Relaxed structures: YAsO4

In YAsO4, every Y atom was replaced by Sc or Lu. Each began in the structure of YAsO4, and the atoms and the lattice relaxed within its symmetry.

ScAsO4 (I41/amd), relaxed in PBEsol (VASP):
{"group": "I4_1/amd", "origin": 2, "cell": {"a": 6.739, "c": 6.132}, "sites": [["As", "4a", 0, 0.25, 0.875], ["O", "16h", 0, 0.0627, 0.6877], ["Sc", "4b", 0, 0.25, 0.375]]}

LuAsO4 (I41/amd), relaxed in PBEsol (VASP):
{"group": "I4_1/amd", "origin": 2, "cell": {"a": 6.975, "c": 6.249}, "sites": [["As", "4a", 0, 0.25, 0.875], ["Lu", "4b", 0, 0.25, 0.375], ["O", "16h", 0, 0.0664, 0.694]]}

LuAsO4 (I41/amd), relaxed in PBE (GPAW):
{"group": "I4_1/amd", "origin": 2, "cell": {"a": 7.07, "c": 6.308}, "sites": [["As", "4a", 0, 0.25, 0.875], ["Lu", "4b", 0, 0.25, 0.375], ["O", "16h", 0, 0.0674, 0.6944]]}

ScAsO4 (I41/amd), held on the lattice of YAsO4, relaxed in PBEsol (VASP):
{"group": "I4_1/amd", "origin": 2, "cell": {"a": 7.064, "c": 6.298}, "sites": [["As", "4a", 0, 0.25, 0.875], ["O", "16h", 0, 0.0697, 0.6872], ["Sc", "4b", 0, 0.25, 0.375]]}

ScAsO4 (I41/amd), held on the lattice of YAsO4, relaxed in PBE (GPAW):
{"group": "I4_1/amd", "origin": 2, "cell": {"a": 7.147, "c": 6.35}, "sites": [["As", "4a", 0, 0.25, 0.875], ["O", "16h", 0, 0.0707, 0.6871], ["Sc", "4b", 0, 0.25, 0.375]]}
